Relaxed structures: AgInCuSn

Hydrostatic pressure was applied to AgInCuSn. The atoms and the lattice relaxed at each pressure.

AgInCuSn (Pm), at 0.5 GPa, relaxed in PBE:
{"group": "Pm", "cell": {"a": 5.722, "b": 4.235, "c": 6.919, "beta": 94.95}, "sites": [["Ag", "1a", 0.7073, 0, 0.1854], ["Ag", "1b", 0.8879, 0.5, 0.9303], ["Cu", "1b", 0.0002, 0.5, 0.3262], ["Cu", "1b", 0.23, 0.5, 0.6803], ["In", "1a", 0.1962, 0, 0.1129], ["In", "1a", 0.5165, 0, 0.7827], ["Sn", "1a", 0.9652, 0, 0.5892], ["Sn", "1b", 0.4967, 0.5, 0.393]]}

AgInCuSn (Pm), at 1 GPa, relaxed in PBE:
{"group": "Pm", "cell": {"a": 5.712, "b": 4.225, "c": 6.893, "beta": 94.99}, "sites": [["Ag", "1a", 0.7072, 0, 0.1858], ["Ag", "1b", 0.8856, 0.5, 0.9295], ["Cu", "1b", 0.0007, 0.5, 0.3262], ["Cu", "1b", 0.2308, 0.5, 0.6823], ["In", "1a", 0.196, 0, 0.1115], ["In", "1a", 0.5175, 0, 0.7823], ["Sn", "1a", 0.9661, 0, 0.5893], ["Sn", "1b", 0.4961, 0.5, 0.3932]]}

AgInCuSn (Pm), at 2 GPa, relaxed in PBE:
{"group": "Pm", "cell": {"a": 5.693, "b": 4.207, "c": 6.839, "beta": 95.07}, "sites": [["Ag", "1a", 0.7072, 0, 0.1868], ["Ag", "1b", 0.8814, 0.5, 0.9282], ["Cu", "1b", 0.0016, 0.5, 0.326], ["Cu", "1b", 0.2322, 0.5, 0.6861], ["In", "1a", 0.1957, 0, 0.1089], ["In", "1a", 0.5193, 0, 0.7814], ["Sn", "1a", 0.9677, 0, 0.5892], ["Sn", "1b", 0.495, 0.5, 0.3934]]}
